Computed properties of LiAuAgAl (F-43m)

The starting structure is that of AuAg2Cd (Fm-3m), with half of the Ag replaced by Li and Cd replaced by Al in one ordered arrangement.

How was it computed?
Quantum ESPRESSO relaxed the cell in PBEsol, with GBRV 1.5 ultrasoft PBEsol pseudopotentials, cutoffs of 50 Ry for the orbitals and 400 Ry for the density, and Gaussian smearing of 0.1 eV. A copy was also relaxed with the machine-learned potential PET-OMat-S.

Computing times, on virtual CPUs of a shared server
Method | k-points | One run
PBEsol (Quantum ESPRESSO) | 11×11×11 | 1.9 min on 1 CPU
SCAN (VASP) | 11×11×11 | not given
PET-OMat-S | n/a | under 1 s on 1 CPU
One run is the wall time to compute the 4-atom cell from scratch, at fixed geometry with those k-points, plus any analysis of its bands, orbitals and charges, which differs between methods.

A machine-learned potential finds that this structure, once disturbed, distorts and gains at least 122 meV per atom. The density of states is a broadened average over interpolated bands, and can be 20% or more from the value at the Fermi level itself. The Fermi velocity is from interpolated bands, which at times puts it 10 to 20% too low.

Where are the atoms?
The crystal is cubic (F-43m). Its primitive cell in extended XYZ format, in Å:
4
Lattice="0 3.1444 3.1444 3.1444 0 3.1444 3.1444 3.1444 0" pbc="T T T"
Li 4.717 4.717 4.717
Al 3.144 3.144 3.144
Ag 1.572 1.572 1.572
Au 0 0 0

What does the calculation predict?
Property | Method and value
Formation energy (eV/atom) | PBEsol gives −0.266, PET-OMat-S gives −0.268
Volume per atom (Å³) | PBEsol gives 15.54, PET-OMat-S gives 16.22
Density of states at E_F (states/eV per atom) | PBEsol gives 0.26
Mean Fermi velocity (10⁵ m/s) | PBEsol gives 12.2

It has no band gap in PBEsol.

What is known of its stability?
At 0 K, PET-OMat-S finds it unstable against strain.